Relaxed structures: InN

The crystal structure of InN was changed from wurtzite to zinc blende, rocksalt, NiAs type or WC type. The composition was held, and the atoms and the lattice relaxed within each structure's symmetry.

InN (F-43m), relaxed in PBE (GPAW):
{"group": "F-43m", "cell": {"a": 5.039}, "sites": [["In", "4a", 0, 0, 0], ["N", "4d", 0.25, 0.25, 0.75]]}

InN (P63/mmc), relaxed in PBE (GPAW):
{"group": "P6_3/mmc", "cell": {"a": 3.29, "c": 5.693}, "sites": [["In", "2a", 0, 0, 0], ["N", "2c", "1/3", "2/3", 0.25]]}

InN (P-6m2), unstable to distortion according to a learned potential, relaxed in PBE (GPAW):
{"group": "P-6m2", "cell": {"a": 3.253, "c": 2.94}, "sites": [["In", "1a", 0, 0, 0], ["N", "1d", "1/3", "2/3", 0.5]]}
